Crystal record: TiIr2Ga (P4/mmm)

This crystal was modelled from TaIr2Ga (P4/mmm) by replacing Ta by Ti.

We optimised the atoms and lattice with plane-wave PBEsol in our DFT code, keeping the symmetry. For comparison we relaxed it with the machine-learned potential PET-OMat-S.

Computing times, on virtual CPUs of a shared AMD EPYC server
Method | k-points | One run
PBEsol (our DFT code) | 14×14×6 | 26 s on 1 CPU
r2SCAN (our DFT code) | 14×14×6 | 42 s on 1 CPU
HSE06 (our DFT code) | 11×11×5 | 28 s on 4 CPUs
PET-OMat-S | n/a | under 1 s on 1 CPU
PBEsol+DMFT (w2dynamics) | 20×20×10 | not given
One run is the wall time to compute the 4-atom cell from scratch, at fixed geometry with those k-points, plus any analysis of its bands, orbitals and charges, which differs between methods. DMFT's k-points and times are for primitive cells, which can have fewer atoms, and one run covers its bands and all the iterations of its loop.

The plasma energy is the unscreened one, from the bands' slopes on the Fermi surface, which was sampled on a fine grid of its own, and not on the k-mesh. It is not the plasmon's energy, which is shifted by transitions between bands. Among metals that have been measured, Drude fits to optical data mostly come within 10% of such values for simple and noble metals. They are up to about 40% lower for transition metals and their compounds, and lower still for strongly correlated ones. The mean over directions is a root mean square. Spin-orbit coupling can matter with Ir: in tests on metals with 5d elements, it lowered the plasma energy by 5% typically and 17% at most. The product ρλ of resistivity and mean free path follows from the Fermi surface alone, which was sampled on a fine grid of its own, and not on the k-mesh. It assumes one mean free path λ for all electrons, and gives neither ρ nor λ by itself. The smaller it is, the less resistivity a thin film's or wire's surfaces add. As a guide to real films it is rough: among metals that have been measured, fits to resistivity against thickness match it for some, and are larger for most, at times tenfold. The mean over directions is a harmonic one. Spin-orbit coupling can matter with Ir: in tests on W and Pt, it raised ρλ by 10 to 25%.

Property | Method and value
Formation energy (eV/atom) | PBEsol gives −0.689, PET-OMat-S gives −0.689
Volume per atom (Å³) | PBEsol gives 14.19, PET-OMat-S gives 14.72
Drude plasma energy (mean over directions), in eV | PBEsol gives 6.17
Resistivity times mean free path, ρλ (mean over directions), in 10⁻¹⁶ Ω m² | PBEsol gives 9.2

It has no band gap in PBEsol, and the states at the Fermi level are mainly Ti d and Ir d. It has none in HSE06 either. Dynamical mean-field theory (PBEsol+DMFT in w2dynamics; U = 3.7 eV and J = 0.57 eV on Ti d) describes the paramagnet at 600 K. Such results depend on U and J. The paramagnet is a Fermi liquid. It has a mass enhancement of 1.1 and no large unscreened d moment.

At 0 K, PBEsol finds an imaginary vibration in a supercell of 200 atoms, which may only come from too few k-points, though PBEsol in the program VASP finds no imaginary vibration at the zone centre.

The crystal is tetragonal (P4/mmm). Its primitive cell in POSCAR format:
TiIr2Ga
1.0
2.8984 0 0
0 2.8984 0
0 0 6.7551
Ga Ti Ir
1 1 2
Direct
0.5 0.5 0.5
0.5 0.5 0
0 0 0.2572
0 0 0.7428